Relaxed structures: Cu2InAlO4

In Cu2InAlO4, one Al atom in 4 was replaced by Mg or Ge. All runs used one cell of 32 atoms, in which the atoms and the lattice relaxed.

Cu2InAlO4 (Imm2), relaxed in r2SCAN+rVV10:
{"group": "Imm2", "cell": {"a": 3.043, "b": 22.738, "c": 5.389}, "sites": [["Al", "4d", 0, 0.1256, 0], ["Cu", "2a", 0, 0, 0.7097], ["Cu", "2b", 0, 0.5, 0.6377], ["Cu", "4d", 0, 0.2509, 0.3273], ["In", "4d", 0, 0.3753, 0.9989], ["O", "4d", 0, 0.0806, 0.7039], ["O", "4d", 0, 0.1702, 0.297], ["O", "4d", 0, 0.3312, 0.3583], ["O", "4d", 0, 0.4187, 0.6409]]}

Cu2InAlO4 (Imm2), relaxed in r2SCAN50:
{"group": "Imm2", "cell": {"a": 3.031, "b": 22.628, "c": 5.331}, "sites": [["Al", "4d", 0, 0.1255, 0.9999], ["Cu", "2a", 0, 0, 0.3], ["Cu", "2b", 0, 0.5, 0.3532], ["Cu", "4d", 0, 0.2508, 0.6726], ["In", "4d", 0, 0.3752, 0.0009], ["O", "4d", 0, 0.0809, 0.299], ["O", "4d", 0, 0.1698, 0.7006], ["O", "4d", 0, 0.3314, 0.6431], ["O", "4d", 0, 0.4186, 0.3572]]}

Mg substituting for Al in Cu2InAlO4 (Imm2), 1 in 4, spin-polarized, relaxed in r2SCAN:
32
Lattice="6.199 -0.0011 0.0001 -3.0994 0.0124 5.415 -1.5479 -11.3922 -2.7324" pbc="T T T"
Cu -1.555 -11.371 -1.176
Cu 1.559 -11.373 -1.118
O -1.555 -9.533 -1.129
O 1.558 -9.535 -1.132
In 0.002 -8.563 -0.025
In 3.1 -8.524 -0.026
Al 0.001 -2.861 0.009
Mg 3.1 -2.878 0.008
O -1.429 -3.876 0.825
O 1.43 -3.873 0.823
Cu -1.425 -5.678 0.959
Cu 1.427 -5.674 0.954
O -1.54 -7.528 1.065
O 1.544 -7.522 1.062
O 0 -1.784 1.627
O 3.101 -1.774 1.729
O -3.103 -9.527 1.914
O 0.006 -9.541 1.917
Al -1.549 -8.53 2.674
Al 1.552 -8.519 2.676
In -1.55 -2.822 2.721
In 1.551 -2.824 2.72
O -3.098 -7.541 3.443
O 0.001 -7.546 3.431
Cu -0.001 -5.712 3.499
Cu -3.096 -5.713 3.641
O 0 -3.916 3.675
O -3.099 -3.901 3.795
O -1.666 -1.807 4.623
O 1.667 -1.813 4.624
Cu -1.633 0.008 4.677
Cu 1.632 0 4.681

Mg substituting for Al in Cu2InAlO4 (Imm2), 1 in 4, spin-polarized, relaxed in PBEsol:
32
Lattice="6.2016 -0.0012 0.0001 -3.1007 0.0116 5.4213 -1.5482 -11.3636 -2.7337" pbc="T T T"
Cu -1.556 -11.341 -1.186
Cu 1.562 -11.346 -1.135
O -1.556 -9.513 -1.127
O 1.56 -9.518 -1.132
In 0.003 -8.545 -0.023
In 3.101 -8.5 -0.024
Al 0 -2.854 0.01
Mg 3.101 -2.874 0.007
O -1.43 -3.869 0.826
O 1.431 -3.866 0.824
Cu -1.412 -5.664 0.965
Cu 1.414 -5.66 0.958
O -1.539 -7.504 1.068
O 1.544 -7.498 1.065
O 0 -1.776 1.628
O 3.102 -1.77 1.726
O -3.105 -9.506 1.921
O 0.008 -9.521 1.924
Al -1.549 -8.509 2.679
Al 1.553 -8.498 2.68
In -1.551 -2.814 2.724
In 1.552 -2.816 2.724
O -3.098 -7.521 3.449
O 0.001 -7.526 3.435
Cu -0.002 -5.699 3.49
Cu -3.096 -5.701 3.651
O 0 -3.909 3.68
O -3.1 -3.896 3.8
O -1.666 -1.801 4.632
O 1.666 -1.808 4.632
Cu -1.639 0.009 4.697
Cu 1.638 -0.001 4.701

Mg substituting for Al in Cu2InAlO4 (Imm2), 1 in 4, spin-polarized, relaxed in r2SCAN+rVV10:
32
Lattice="6.1696 -0.0009 0.0001 -3.0847 0.0125 5.3953 -1.5407 -11.3799 -2.7228" pbc="T T T"
Cu -1.547 -11.36 -1.166
Cu 1.551 -11.36 -1.108
O -1.548 -9.527 -1.126
O 1.55 -9.528 -1.129
In 0.002 -8.553 -0.026
In 3.085 -8.515 -0.027
Al 0 -2.858 0.01
Mg 3.085 -2.872 0.008
O -1.425 -3.872 0.821
O 1.426 -3.869 0.82
Cu 1.426 -5.667 0.948
Cu -1.424 -5.67 0.953
O -1.534 -7.515 1.061
O 1.537 -7.51 1.058
O 0 -1.782 1.621
O 3.086 -1.77 1.722
O -3.088 -9.518 1.906
O 0.006 -9.531 1.909
Al -1.542 -8.521 2.663
Al 1.544 -8.51 2.665
In -1.543 -2.821 2.712
In 1.544 -2.822 2.711
O -3.083 -7.532 3.429
O 0.001 -7.538 3.417
Cu -0.001 -5.708 3.492
Cu -3.082 -5.707 3.627
O 0 -3.916 3.667
O -3.084 -3.9 3.783
O -1.656 -1.804 4.606
O 1.656 -1.809 4.607
Cu -1.623 0.009 4.654
Cu 1.621 0.001 4.658

Ge substituting for Al in Cu2InAlO4 (Imm2), 1 in 4, relaxed in r2SCAN:
32
Lattice="6.1399 -0.0001 0.0001 -3.0698 -0.0019 5.46 -1.5348 -11.4535 -2.7259" pbc="T T T"
Cu 1.533 -11.425 -1.169
O -1.534 -9.605 -1.111
O 1.534 -9.588 -1.113
In -0.002 -8.602 0.011
In 3.072 -8.606 0.013
Al 0 -2.881 -0.003
Ge 3.07 -2.885 -0.004
O 1.536 -3.882 0.769
O 4.604 -3.881 0.769
Cu -1.509 -5.731 0.959
Cu 1.509 -5.733 0.961
O -1.535 -7.571 1.117
O 1.535 -7.574 1.115
Cu 0.002 0.001 1.545
O 0 -1.862 1.597
O 3.07 -1.83 1.609
Cu -3.087 -11.432 2.015
Cu 0.017 -11.433 2.01
O -3.07 -9.58 1.973
O 0.001 -9.583 1.968
Al -1.536 -8.571 2.737
Al 1.536 -8.575 2.738
In -1.535 -2.85 2.733
In 1.535 -2.851 2.733
O -3.073 -7.585 3.513
O 0.003 -7.603 3.509
Cu 0.004 -5.773 3.649
Cu -3.073 -5.747 3.688
O -3.07 -3.883 3.847
O 0 -3.916 3.828
O -1.533 -1.855 4.696
O 1.533 -1.856 4.696

Ge substituting for Al in Cu2InAlO4 (Imm2), 1 in 4, relaxed in PBEsol:
32
Lattice="6.1475 0 0 -3.0738 -0.0011 5.4686 -1.5368 -11.4199 -2.732" pbc="T T T"
Cu -1.537 -11.418 -1.193
Cu 1.537 -11.391 -1.183
O -1.537 -9.582 -1.114
O 1.536 -9.565 -1.116
In -0.002 -8.576 0.009
In 3.076 -8.576 0.011
Al 0 -2.871 -0.003
Ge 3.074 -2.878 -0.004
O 1.526 -3.877 0.774
O 4.622 -3.876 0.774
Cu -1.497 -5.713 0.964
Cu 1.498 -5.714 0.963
O -1.536 -7.542 1.118
O 1.536 -7.544 1.116
O 0 -1.846 1.603
O 3.074 -1.813 1.621
Cu -3.097 -11.397 2.028
Cu 0.023 -11.399 2.025
O -3.075 -9.554 1.976
O 0.001 -9.559 1.971
Al 1.538 -8.55 2.741
Al -1.538 -8.546 2.74
In -1.537 -2.842 2.738
In 1.537 -2.843 2.738
O -3.076 -7.559 3.514
O 0.003 -7.577 3.51
Cu 0.003 -5.757 3.642
Cu -3.076 -5.731 3.692
O 0 -3.917 3.82
O -3.074 -3.882 3.851
O -1.546 -1.841 4.701
O 1.546 -1.842 4.701

Ge substituting for Al in Cu2InAlO4 (Imm2), 1 in 4, relaxed in r2SCAN+rVV10:
32
Lattice="6.1112 -0.0001 0.0002 -3.0554 -0.0025 5.4407 -1.5277 -11.4398 -2.715" pbc="T T T"
Cu -1.525 -11.439 -1.169
Cu 1.525 -11.412 -1.156
O -1.526 -9.597 -1.106
O 1.526 -9.58 -1.108
In -0.002 -8.59 0.012
In 3.058 -8.596 0.014
Al 0 -2.877 -0.003
Ge 3.056 -2.881 -0.004
O 1.529 -3.877 0.765
O 4.583 -3.876 0.766
Cu -1.502 -5.723 0.958
Cu 1.503 -5.725 0.959
O -1.528 -7.559 1.115
O 1.528 -7.561 1.114
O 0 -1.857 1.591
O 3.055 -1.825 1.602
Cu -3.073 -11.419 2.002
Cu 0.018 -11.42 1.997
O -3.056 -9.57 1.967
O 0.001 -9.573 1.961
Al -1.529 -8.562 2.729
Al 1.529 -8.566 2.73
In -1.528 -2.848 2.724
In 1.528 -2.849 2.724
O -3.058 -7.576 3.501
O 0.003 -7.594 3.498
Cu 0.004 -5.768 3.638
Cu -3.058 -5.742 3.674
O -3.055 -3.883 3.835
O 0 -3.916 3.817
O -1.526 -1.852 4.679
O 1.526 -1.853 4.679
